Computed properties of WRuGeSi3 (P4mm)

WRuGeSi3 was modelled from WMoGeSi3 (P4mm; itself made from WSi2 by substitution) by replacing Mo by Ru.

GPAW relaxed the cell in PBEsol, with GPAW's PBE PAW data sets, plane waves to 550 eV, Gaussian smearing of 0.1 eV. That geometry also served for SCAN (VASP). A copy was also relaxed with the machine-learned potential SevenNet-l3i5.

Computing times, on virtual CPUs of a shared server
Method | k-points | One run
PBEsol (GPAW) | 11×11×5 | 79 s on 2 CPUs
SCAN (VASP) | 11×11×5 | not given
SevenNet-l3i5 | n/a | under 1 s on 1 CPU
One run is the wall time to compute the 6-atom cell from scratch, at fixed geometry with those k-points, plus any analysis of its bands, orbitals and charges, which differs between methods.

A machine-learned potential finds that this structure, once disturbed, distorts and gains at least 18 meV per atom. The density of states is a broadened average over interpolated bands, and can be 20% or more from the value at the Fermi level itself.

data_WRuGeSi3
_symmetry_space_group_name_H-M 'P4mm'
_symmetry_Int_Tables_number 99
_cell_length_a 3.24
_cell_length_b 3.24
_cell_length_c 7.773
_cell_angle_alpha 90
_cell_angle_beta 90
_cell_angle_gamma 90
loop_
_atom_site_label
_atom_site_fract_x
_atom_site_fract_y
_atom_site_fract_z
Si1 0 0 0.3464
Si2 0 0 0.6616
Si3 0.5 0.5 0.8272
Ge1 0.5 0.5 0.168
Ru1 0.5 0.5 0.5038
W1 0 0 0.9931

Property | PBEsol | SevenNet-l3i5 | SCAN
Formation energy (eV/atom) | −0.279 | −0.266 | n/a
Volume per atom (Å³) | 13.60 | 13.88 | n/a
Bulk modulus (GPa) | n/a | 235 | n/a
Density of states at E_F (states/eV per atom) | 0.45 | n/a | 0.38

It has no band gap in PBEsol, and the states at the Fermi level are mainly Ru d.

At 0 K, SevenNet-l3i5 finds no imaginary vibration in a supercell of 24 atoms.